Relaxed structures: Ag3P11

In Ag3P11, one P atom in 22 (site 5 of 7) was replaced by Sn or Pb. All runs used one cell of 28 atoms, in which the atoms and the lattice relaxed.

Ag3P11 (Cm), relaxed in LDA (CP2K):
{"group": "Cm", "cell": {"a": 12.861, "b": 7.477, "c": 6.464, "beta": 119.08}, "sites": [["Ag", "2a", 0.0897, 0.5, 0.8], ["Ag", "2a", 0.2942, 0, 0.0339], ["Ag", "2a", 0.4959, 0.5, 0.0005], ["P", "2a", 0.0848, 0, 0.7361], ["P", "2a", 0.3097, 0.5, 0.0379], ["P", "2a", 0.4888, 0, 0.0425], ["P", "4b", 0.0218, 0.2458, 0.5329], ["P", "4b", 0.0793, 0.2682, 0.2606], ["P", "4b", 0.2632, 0.349, 0.5102], ["P", "4b", 0.3322, 0.2749, 0.271]]}

Sn substituting for P (site 5 of 7) in Ag3P11 (Cm), 1 in 22, relaxed in r2SCAN (our DFT code):
28
Lattice="0.0862 -7.6247 -0.0622 -3.3712 3.8033 -5.7548 9.8899 3.6562 -5.8666" pbc="T T T"
Ag 6.798 -0.374 -11.331
Ag 4.711 3.754 -10.471
P 4.533 -0.053 -10.093
P 7.914 -1.087 -8.95
P 4.732 1.796 -8.923
P 4.594 5.705 -8.908
P 8.061 1.127 -8.747
P -0.173 -2.206 -7.532
P 6.355 -1.738 -7.541
P 3.103 -2.173 -7.413
P 6.373 1.64 -7.423
P 3.095 1.97 -7.368
P -0.222 2.029 -7.347
P 5.977 -0.092 -6.148
P 3.554 3.716 -6.135
P -0.608 3.77 -6.072
Ag 6.096 3.768 -6.075
Ag -0.445 -0.117 -6.019
Ag 3.409 -0.12 -5.876
P -2.993 0.149 -5.915
Ag 1.578 -3.914 -4.703
P 1.408 -0.196 -4.349
P 1.521 1.66 -3.218
P 1.5 -1.979 -3.088
P 4.804 -1.243 -2.962
P 4.808 1.019 -2.989
Sn -0.195 -5.743 -1.47
P -0.127 -2.041 -1.516

Sn substituting for P (site 5 of 7) in Ag3P11 (Cm), 1 in 22, relaxed in PBEsol (our DFT code):
28
Lattice="0.0812 -7.5781 -0.0521 -3.3478 3.785 -5.659 9.7618 3.6454 -5.7295" pbc="T T T"
Ag 6.715 -0.361 -11.063
Ag 4.61 3.733 -10.257
P 4.469 -0.05 -9.931
P 7.818 -1.066 -8.795
P 4.652 1.804 -8.754
P 4.513 5.662 -8.747
P 7.963 1.147 -8.581
P -0.2 -2.165 -7.387
P 6.268 -1.732 -7.374
P 6.282 1.655 -7.254
P 3.037 -2.139 -7.232
P 3.033 1.948 -7.197
P -0.241 2.011 -7.208
P 5.873 -0.083 -5.98
P 3.506 3.7 -5.967
Ag 6.012 3.759 -5.969
Ag -0.453 -0.113 -5.943
P -0.638 3.762 -5.934
Ag 3.365 -0.111 -5.756
P -2.955 0.163 -5.763
Ag 1.52 -3.883 -4.598
P 1.374 -0.186 -4.298
P 1.473 1.67 -3.168
P 1.463 -1.969 -3.037
P 4.756 1.018 -2.957
P 4.751 -1.238 -2.93
Sn -0.223 -5.714 -1.386
P -0.132 -2.004 -1.447

Sn substituting for P (site 5 of 7) in Ag3P11 (Cm), 1 in 22, relaxed in HSE06 (our DFT code):
28
Lattice="0.0869 -7.652 -0.0664 -3.3694 3.8143 -5.7818 9.868 3.665 -5.8855" pbc="T T T"
Ag 6.774 -0.367 -11.375
Ag 4.701 3.763 -10.523
P 4.523 -0.063 -10.118
P 7.893 -1.095 -8.964
P 4.719 1.79 -8.959
P 4.588 5.721 -8.934
P 8.035 1.108 -8.773
P -0.179 -2.24 -7.557
P 6.331 -1.738 -7.563
P 3.097 -2.201 -7.455
P 6.349 1.628 -7.459
P -0.234 2.036 -7.39
P 3.082 1.98 -7.418
P 5.95 -0.093 -6.181
P 3.545 3.716 -6.183
Ag -0.423 -0.129 -6.059
P -0.621 3.762 -6.105
Ag 6.103 3.772 -6.102
P -2.983 0.176 -5.963
Ag 3.366 -0.129 -5.93
Ag 1.575 -3.94 -4.724
P 1.404 -0.191 -4.342
P 1.524 1.658 -3.211
P 1.493 -1.978 -3.098
P 4.788 -1.234 -2.967
P 4.793 1.011 -2.985
Sn -0.181 -5.727 -1.47
P -0.131 -2.038 -1.54

Sn substituting for P (site 5 of 7) in Ag3P11 (Cm), 1 in 22, relaxed in LDA (CP2K):
28
Lattice="0.077 -7.5222 -0.0424 -3.331 3.7622 -5.6071 9.7279 3.6308 -5.6808" pbc="T T T"
Ag 4.608 3.713 -10.161
P 4.456 -0.036 -9.844
P 7.786 -1.056 -8.723
P 4.634 1.803 -8.667
P 4.499 5.632 -8.674
P 7.938 1.154 -8.505
P -0.189 -2.12 -7.31
P 6.245 -1.717 -7.307
P 3.025 -2.101 -7.16
P 6.263 1.659 -7.185
P 3.022 1.94 -7.118
P -0.234 2.009 -7.138
Ag -0.462 -0.088 -5.869
P 5.863 -0.074 -5.92
P 3.492 3.692 -5.903
Ag 5.973 3.743 -5.906
P -0.625 3.756 -5.877
Ag 3.373 -0.099 -5.676
P -2.948 0.114 -5.718
Ag -3.035 -3.962 -5.293
Ag 1.516 -3.835 -4.546
P 1.368 -0.168 -4.257
P 1.474 1.681 -3.137
P 1.455 -1.941 -2.999
P 4.735 -1.232 -2.907
P 4.739 1.022 -2.941
Sn -0.233 -5.7 -1.403
P -0.132 -2.008 -1.411

Pb substituting for P (site 5 of 7) in Ag3P11 (Cm), 1 in 22, relaxed in r2SCAN (our DFT code):
28
Lattice="0.1118 -7.6275 -0.0562 -3.3915 3.8201 -5.7827 9.9047 3.6293 -5.8976" pbc="T T T"
Ag 6.744 7.068 -11.235
Ag 4.714 3.771 -10.527
P 4.538 -0.058 -10.134
P 7.911 -1.056 -8.995
P 4.743 1.802 -8.972
P 4.564 5.71 -8.94
P 8.074 1.139 -8.778
P -0.176 -2.212 -7.583
P 6.357 -1.712 -7.578
P 6.385 1.663 -7.462
P 3.11 -2.171 -7.437
P -0.22 2.026 -7.402
P 3.102 1.977 -7.411
P 5.993 -0.067 -6.181
P 3.556 3.721 -6.173
Ag -0.439 -0.122 -6.064
P -0.606 3.761 -6.121
Ag 6.106 3.795 -6.116
Ag 3.433 -0.114 -5.904
P -2.988 0.216 -5.914
Ag 1.6 -3.934 -4.735
P 1.426 -0.205 -4.391
P 1.522 1.646 -3.252
P 1.521 -1.985 -3.123
P 4.831 -1.255 -2.98
P 4.819 1.006 -2.998
P -0.096 -2.052 -1.536
Pb -0.236 -5.858 -1.398

Pb substituting for P (site 5 of 7) in Ag3P11 (Cm), 1 in 22, relaxed in PBEsol (our DFT code):
28
Lattice="0.1014 -7.5733 -0.0527 -3.3627 3.7908 -5.6933 9.7661 3.6168 -5.7642" pbc="T T T"
Ag 6.664 7.037 -11.004
Ag 4.597 3.738 -10.321
P 4.477 -0.075 -9.988
P 7.824 -1.061 -8.823
P 4.659 1.794 -8.823
P 4.485 5.647 -8.776
P 7.955 1.141 -8.64
P -0.213 -2.188 -7.447
P 6.264 -1.718 -7.411
P 3.036 -2.15 -7.258
P 6.283 1.664 -7.31
P 3.035 1.934 -7.261
P -0.243 1.989 -7.288
Ag -0.454 -0.133 -6.012
P 5.878 -0.065 -6.021
P -0.63 3.722 -5.992
P 3.507 3.675 -6.015
Ag 6.023 3.763 -6.012
Ag 3.375 -0.112 -5.792
P -2.944 0.32 -5.745
Ag 1.54 -3.911 -4.643
P 1.375 -0.187 -4.351
P 1.456 1.65 -3.189
P 1.478 -1.977 -3.099
P 4.769 -1.247 -2.96
P 4.763 1.007 -2.965
P -0.118 -1.97 -1.515
Pb -0.231 -5.746 -1.261

Pb substituting for P (site 5 of 7) in Ag3P11 (Cm), 1 in 22, relaxed in HSE06 (our DFT code):
28
Lattice="0.1034 -7.6127 -0.0668 -3.3757 3.8016 -5.8255 9.9036 3.6255 -5.9585" pbc="T T T"
Ag 6.758 6.985 -11.35
Ag 4.704 3.768 -10.629
P 4.557 -0.078 -10.209
P 4.686 -1.923 -9.059
P 4.748 1.785 -9.062
P 7.922 -1.088 -9.03
P 8.052 1.102 -8.882
P -0.167 -2.244 -7.631
P 6.353 -1.711 -7.634
P 6.38 1.646 -7.556
P 3.121 -2.186 -7.51
P -0.208 2.007 -7.487
P 3.113 1.968 -7.515
P 5.977 -0.062 -6.259
P 3.57 3.686 -6.258
P -0.59 3.709 -6.183
Ag 6.135 3.773 -6.167
Ag -0.42 -0.147 -6.128
Ag 3.388 -0.116 -5.998
P -2.986 0.321 -5.955
Ag 1.611 -3.942 -4.794
P 1.425 -0.183 -4.404
P 1.525 -1.975 -3.166
P 1.523 1.644 -3.237
P 4.821 -1.231 -3.017
P 4.814 1.013 -3.005
P -0.107 -2.021 -1.625
Pb -0.182 -5.78 -1.362

Pb substituting for P (site 5 of 7) in Ag3P11 (Cm), 1 in 22, relaxed in LDA (CP2K):
28
Lattice="0.0992 -7.5294 -0.042 -3.3479 3.7757 -5.6275 9.7325 3.6061 -5.7005" pbc="T T T"
Ag 6.621 7.086 -10.919
Ag 4.602 3.72 -10.197
P 4.459 -0.046 -9.872
P 7.782 -1.042 -8.753
P 4.642 1.802 -8.701
P 4.477 5.632 -8.693
P 7.944 1.154 -8.526
P -0.192 -2.137 -7.35
P 6.245 -1.706 -7.329
P 3.03 -2.112 -7.178
P 6.269 1.669 -7.21
P 3.024 1.937 -7.152
P -0.236 2 -7.178
Ag -0.461 -0.102 -5.904
P 5.87 -0.062 -5.941
P -0.629 3.744 -5.912
P 3.489 3.687 -5.929
Ag 5.976 3.755 -5.927
Ag 3.381 -0.101 -5.704
P -2.944 0.172 -5.713
Ag 1.529 -3.858 -4.573
P 1.376 -0.185 -4.288
P 1.475 1.661 -3.165
P 1.47 -1.957 -3.027
P 4.753 -1.245 -2.921
P 4.747 1.007 -2.946
Pb -0.25 -5.759 -1.36
P -0.111 -2.01 -1.432
